Relaxed structures: Sc2RhGa3

In Sc2RhGa3, one Ga atom in 18 was replaced by Zn or Cd. All runs used one cell of 36 atoms, in which the atoms and the lattice relaxed.

Sc2RhGa3 (P63/mmc), relaxed in PBEsol:
{"group": "P6_3/mmc", "cell": {"a": 5.228, "c": 8.282}, "sites": [["Ga", "6h", 0.1688, 0.3375, 0.25], ["Rh", "2a", 0, 0, 0], ["Sc", "4f", "1/3", "2/3", 0.5534]]}

Sc2RhGa3 (P63/mmc), relaxed in r2SCAN+D3(BJ):
{"group": "P6_3/mmc", "cell": {"a": 5.221, "c": 8.305}, "sites": [["Ga", "6h", 0.1688, 0.3377, 0.75], ["Rh", "2a", 0, 0, 0], ["Sc", "4f", "1/3", "2/3", 0.054]]}

Sc2RhGa3 (P63/mmc), relaxed in HSE06:
{"group": "P6_3/mmc", "cell": {"a": 5.268, "c": 8.335}, "sites": [["Ga", "6h", 0.1683, 0.3366, 0.25], ["Rh", "2a", 0, 0, 0], ["Sc", "4f", "1/3", "2/3", 0.5523]]}

Zn substituting for Ga in Sc2RhGa3 (P63/mmc), 1 in 18, relaxed in r2SCAN:
{"group": "Amm2", "cell": {"a": 8.358, "b": 15.738, "c": 9.082}, "sites": [["Ga", "2a", 0, 0, 0.1626], ["Ga", "4d", 0, 0.0824, 0.9165], ["Ga", "4d", 0, 0.0844, 0.4172], ["Ga", "4d", 0, 0.1668, 0.6651], ["Ga", "4d", 0, 0.2492, 0.418], ["Ga", "4e", 0.5, 0.0826, 0.7449], ["Ga", "4e", 0.5, 0.0836, 0.2554], ["Ga", "4e", 0.5, 0.1648, 0.0023], ["Ga", "4e", 0.5, 0.2489, 0.2497], ["Rh", "4c", 0.2474, 0, 0.3307], ["Rh", "8f", 0.25, 0.1668, 0.834], ["Sc", "4c", 0.1973, 0, 0.6644], ["Sc", "4c", 0.3046, 0, 0.9988], ["Sc", "8f", 0.1966, 0.1657, 0.1673], ["Sc", "8f", 0.3042, 0.1671, 0.5008], ["Zn", "2b", 0.5, 0, 0.5032]]}

Zn substituting for Ga in Sc2RhGa3 (P63/mmc), 1 in 18, relaxed in PBEsol:
{"group": "Amm2", "cell": {"a": 8.293, "b": 15.662, "c": 9.037}, "sites": [["Ga", "2b", 0.5, 0, 0.5041], ["Ga", "4d", 0, 0.0825, 0.9218], ["Ga", "4d", 0, 0.0838, 0.4112], ["Ga", "4d", 0, 0.1648, 0.6642], ["Ga", "4d", 0, 0.2488, 0.4171], ["Ga", "4e", 0.5, 0.0823, 0.7501], ["Ga", "4e", 0.5, 0.0845, 0.2493], ["Ga", "4e", 0.5, 0.1668, 0.0018], ["Ga", "4e", 0.5, 0.2492, 0.2486], ["Rh", "4c", 0.2524, 0, 0.3357], ["Rh", "8f", 0.2499, 0.1667, 0.8329], ["Sc", "4c", 0.1956, 0, 0.6678], ["Sc", "4c", 0.3022, 0, 0.0023], ["Sc", "8f", 0.1961, 0.1672, 0.1659], ["Sc", "8f", 0.3032, 0.1657, 0.4994], ["Zn", "2a", 0, 0, 0.1632]]}

Zn substituting for Ga in Sc2RhGa3 (P63/mmc), 1 in 18, relaxed in HSE06:
{"group": "Amm2", "cell": {"a": 8.355, "b": 15.782, "c": 9.11}, "sites": [["Ga", "2b", 0.5, 0, 0.5041], ["Ga", "4d", 0, 0.0829, 0.9214], ["Ga", "4d", 0, 0.0834, 0.4113], ["Ga", "4d", 0, 0.1648, 0.6647], ["Ga", "4d", 0, 0.2489, 0.4166], ["Ga", "4e", 0.5, 0.0826, 0.7505], ["Ga", "4e", 0.5, 0.0843, 0.2497], ["Ga", "4e", 0.5, 0.1669, 0.0012], ["Ga", "4e", 0.5, 0.2493, 0.2488], ["Rh", "4c", 0.253, 0, 0.3364], ["Rh", "8f", 0.2501, 0.1669, 0.8327], ["Sc", "4c", 0.1962, 0, 0.6679], ["Sc", "4c", 0.302, 0, 0.0023], ["Sc", "8f", 0.1967, 0.1673, 0.1657], ["Sc", "8f", 0.3027, 0.1655, 0.4992], ["Zn", "2a", 0, 0, 0.1638]]}

Cd substituting for Ga in Sc2RhGa3 (P63/mmc), 1 in 18, relaxed in r2SCAN:
{"group": "Amm2", "cell": {"a": 8.377, "b": 15.761, "c": 9.163}, "sites": [["Cd", "2a", 0, 0, 0.1601], ["Ga", "2b", 0.5, 0, 0.5074], ["Ga", "4d", 0, 0.0833, 0.9114], ["Ga", "4d", 0, 0.0841, 0.4173], ["Ga", "4d", 0, 0.167, 0.6639], ["Ga", "4d", 0, 0.2489, 0.417], ["Ga", "4e", 0.5, 0.083, 0.7502], ["Ga", "4e", 0.5, 0.0837, 0.2501], ["Ga", "4e", 0.5, 0.1665, 0.0014], ["Ga", "4e", 0.5, 0.2487, 0.2489], ["Rh", "4c", 0.2559, 0, 0.3452], ["Rh", "8f", 0.2504, 0.1676, 0.8323], ["Sc", "4c", 0.196, 0, 0.6662], ["Sc", "4c", 0.3061, 0, 0.9976], ["Sc", "8f", 0.1976, 0.1681, 0.167], ["Sc", "8f", 0.3037, 0.1658, 0.4994]]}

Cd substituting for Ga in Sc2RhGa3 (P63/mmc), 1 in 18, relaxed in PBEsol:
{"group": "Amm2", "cell": {"a": 8.313, "b": 15.677, "c": 9.116}, "sites": [["Cd", "2b", 0.5, 0, 0.5068], ["Ga", "2a", 0, 0, 0.1593], ["Ga", "4d", 0, 0.0829, 0.9166], ["Ga", "4d", 0, 0.0838, 0.4168], ["Ga", "4d", 0, 0.1666, 0.6649], ["Ga", "4d", 0, 0.2488, 0.4178], ["Ga", "4e", 0.5, 0.083, 0.7554], ["Ga", "4e", 0.5, 0.0842, 0.2496], ["Ga", "4e", 0.5, 0.1671, 0.003], ["Ga", "4e", 0.5, 0.2489, 0.2495], ["Rh", "4c", 0.2444, 0, 0.3219], ["Rh", "8f", 0.2496, 0.1673, 0.834], ["Sc", "4c", 0.1944, 0, 0.6691], ["Sc", "4c", 0.3037, 0, 0.0006], ["Sc", "8f", 0.1964, 0.1658, 0.1673], ["Sc", "8f", 0.3022, 0.1681, 0.4996]]}

Cd substituting for Ga in Sc2RhGa3 (P63/mmc), 1 in 18, relaxed in r2SCAN+D3(BJ):
{"group": "Amm2", "cell": {"a": 8.337, "b": 15.662, "c": 9.104}, "sites": [["Cd", "2a", 0, 0, 0.1599], ["Ga", "2b", 0.5, 0, 0.5075], ["Ga", "4d", 0, 0.0831, 0.9113], ["Ga", "4d", 0, 0.0843, 0.4174], ["Ga", "4d", 0, 0.1671, 0.6637], ["Ga", "4d", 0, 0.2488, 0.4172], ["Ga", "4e", 0.5, 0.0829, 0.7501], ["Ga", "4e", 0.5, 0.0839, 0.2498], ["Ga", "4e", 0.5, 0.1666, 0.0017], ["Ga", "4e", 0.5, 0.2486, 0.2488], ["Rh", "4c", 0.2558, 0, 0.3449], ["Rh", "8f", 0.2504, 0.1675, 0.8324], ["Sc", "4c", 0.1956, 0, 0.6662], ["Sc", "4c", 0.3064, 0, 0.9977], ["Sc", "8f", 0.1971, 0.168, 0.167], ["Sc", "8f", 0.3042, 0.1658, 0.4994]]}

Cd substituting for Ga in Sc2RhGa3 (P63/mmc), 1 in 18, relaxed in HSE06:
{"group": "Amm2", "cell": {"a": 8.376, "b": 15.796, "c": 9.185}, "sites": [["Cd", "2b", 0.5, 0, 0.5064], ["Ga", "2a", 0, 0, 0.1596], ["Ga", "4d", 0, 0.0832, 0.9163], ["Ga", "4d", 0, 0.0837, 0.4161], ["Ga", "4d", 0, 0.1666, 0.6655], ["Ga", "4d", 0, 0.249, 0.4176], ["Ga", "4e", 0.5, 0.0834, 0.7551], ["Ga", "4e", 0.5, 0.0839, 0.2499], ["Ga", "4e", 0.5, 0.167, 0.0024], ["Ga", "4e", 0.5, 0.2491, 0.2497], ["Rh", "4c", 0.244, 0, 0.3214], ["Rh", "8f", 0.2496, 0.1674, 0.8344], ["Sc", "4c", 0.195, 0, 0.6694], ["Sc", "4c", 0.3034, 0, 0.0008], ["Sc", "8f", 0.197, 0.1656, 0.1674], ["Sc", "8f", 0.3016, 0.168, 0.4996]]}
